Relaxed structures: Ga2Al2AsSb3

In Ga2Al2AsSb3, every Ga atom was replaced by B or In. Each began in the structure of Ga2Al2AsSb3, and the atoms and the lattice relaxed within its symmetry.

Ga2Al2AsSb3 (Fmm2), relaxed in r2SCAN (VASP):
{"group": "Fmm2", "cell": {"a": 8.543, "b": 8.546, "c": 12.06}, "sites": [["Al", "8d", 0.2356, 0, 0.0049], ["As", "4a", 0, 0, 0.1255], ["Ga", "8c", 0, 0.238, 0.2456], ["Sb", "4a", 0, 0, 0.6245], ["Sb", "8b", 0.25, 0.25, 0.3745]]}

Ga2Al2AsSb3 (Fmm2), relaxed in BEEF-vdW (VASP):
{"group": "Fmm2", "cell": {"a": 8.671, "b": 8.682, "c": 12.243}, "sites": [["Al", "8d", 0.236, 0, 0.0048], ["As", "4a", 0, 0, 0.1246], ["Ga", "8c", 0, 0.2382, 0.2456], ["Sb", "4a", 0, 0, 0.6238], ["Sb", "8b", 0.25, 0.25, 0.3754]]}

Ga2Al2AsSb3 (Fmm2), relaxed in r2SCANh (VASP):
{"group": "Fmm2", "cell": {"a": 8.518, "b": 8.52, "c": 12.027}, "sites": [["Al", "8d", 0.2358, 0, 0.0049], ["As", "4a", 0, 0, 0.1256], ["Ga", "8c", 0, 0.2381, 0.2456], ["Sb", "4a", 0, 0, 0.6245], ["Sb", "8b", 0.25, 0.25, 0.3744]]}

Ga2Al2AsSb3 (Fmm2), relaxed in BLYP (SIESTA):
{"group": "Fmm2", "cell": {"a": 8.812, "b": 8.83, "c": 12.45}, "sites": [["Al", "8d", 0.2366, 0, 0.0045], ["As", "4a", 0, 0, 0.1239], ["Ga", "8c", 0, 0.239, 0.2459], ["Sb", "4a", 0, 0, 0.6235], ["Sb", "8b", 0.25, 0.25, 0.3759]]}

B2Al2AsSb3 (Fmm2), relaxed in BEEF-vdW (VASP):
{"group": "Fmm2", "cell": {"a": 7.89, "b": 7.938, "c": 11.641}, "sites": [["Al", "8c", 0, 0.2326, 0.9947], ["As", "4a", 0, 0, 0.8548], ["B", "8d", 0.2355, 0, 0.7538], ["Sb", "4a", 0, 0, 0.3608], ["Sb", "8b", 0.25, 0.25, 0.1437]]}

B2Al2AsSb3 (Fmm2), relaxed in BLYP (SIESTA):
{"group": "Fmm2", "cell": {"a": 8.069, "b": 8.09, "c": 11.786}, "sites": [["Al", "8c", 0, 0.234, 0.995], ["As", "4a", 0, 0, 0.8566], ["B", "8d", 0.2359, 0, 0.7535], ["Sb", "4a", 0, 0, 0.3616], ["Sb", "8b", 0.25, 0.25, 0.1423]]}

In2Al2AsSb3 (Fmm2), relaxed in r2SCAN (VASP):
{"group": "Fmm2", "cell": {"a": 8.803, "b": 8.847, "c": 12.493}, "sites": [["Al", "8d", 0.2362, 0, 0.0045], ["As", "4a", 0, 0, 0.1158], ["In", "8c", 0, 0.2385, 0.2454], ["Sb", "4a", 0, 0, 0.6162], ["Sb", "8b", 0.25, 0.25, 0.3841]]}

In2Al2AsSb3 (Fmm2), relaxed in BEEF-vdW (VASP):
{"group": "Fmm2", "cell": {"a": 8.931, "b": 8.978, "c": 12.702}, "sites": [["Al", "8d", 0.2364, 0, 0.0044], ["As", "4a", 0, 0, 0.1152], ["In", "8c", 0, 0.2389, 0.2455], ["Sb", "4a", 0, 0, 0.6155], ["Sb", "8b", 0.25, 0.25, 0.3848]]}

In2Al2AsSb3 (Fmm2), relaxed in r2SCANh (VASP):
{"group": "Fmm2", "cell": {"a": 8.752, "b": 8.791, "c": 12.414}, "sites": [["Al", "8d", 0.2363, 0, 0.0045], ["As", "4a", 0, 0, 0.116], ["In", "8c", 0, 0.2387, 0.2454], ["Sb", "4a", 0, 0, 0.6162], ["Sb", "8b", 0.25, 0.25, 0.3839]]}

In2Al2AsSb3 (Fmm2), relaxed in BLYP (SIESTA):
{"group": "Fmm2", "cell": {"a": 9.072, "b": 9.118, "c": 12.911}, "sites": [["Al", "8d", 0.237, 0, 0.0041], ["As", "4a", 0, 0, 0.1151], ["In", "8c", 0, 0.2394, 0.2457], ["Sb", "4a", 0, 0, 0.6158], ["Sb", "8b", 0.25, 0.25, 0.3847]]}

In2Al2AsSb3 (Fmm2), held on the lattice of Ga2Al2AsSb3, relaxed in r2SCAN (VASP):
{"group": "Fmm2", "cell": {"a": 8.544, "b": 8.547, "c": 12.054}, "sites": [["Al", "8d", 0.2361, 0, 0.005], ["As", "4a", 0, 0, 0.1152], ["In", "8c", 0, 0.2381, 0.2454], ["Sb", "4a", 0, 0, 0.6153], ["Sb", "8b", 0.25, 0.25, 0.3844]]}

In2Al2AsSb3 (Fmm2), held on the lattice of Ga2Al2AsSb3, relaxed in BEEF-vdW (VASP):
{"group": "Fmm2", "cell": {"a": 8.673, "b": 8.677, "c": 12.238}, "sites": [["Al", "8d", 0.2363, 0, 0.0048], ["As", "4a", 0, 0, 0.1147], ["In", "8c", 0, 0.2385, 0.2455], ["Sb", "4a", 0, 0, 0.6147], ["Sb", "8b", 0.25, 0.25, 0.385]]}

In2Al2AsSb3 (Fmm2), held on the lattice of Ga2Al2AsSb3, relaxed in BLYP (SIESTA):
{"group": "Fmm2", "cell": {"a": 8.82, "b": 8.823, "c": 12.454}, "sites": [["Al", "8d", 0.2369, 0, 0.0045], ["As", "4a", 0, 0, 0.1148], ["In", "8c", 0, 0.2391, 0.2458], ["Sb", "4a", 0, 0, 0.6151], ["Sb", "8b", 0.25, 0.25, 0.3847]]}
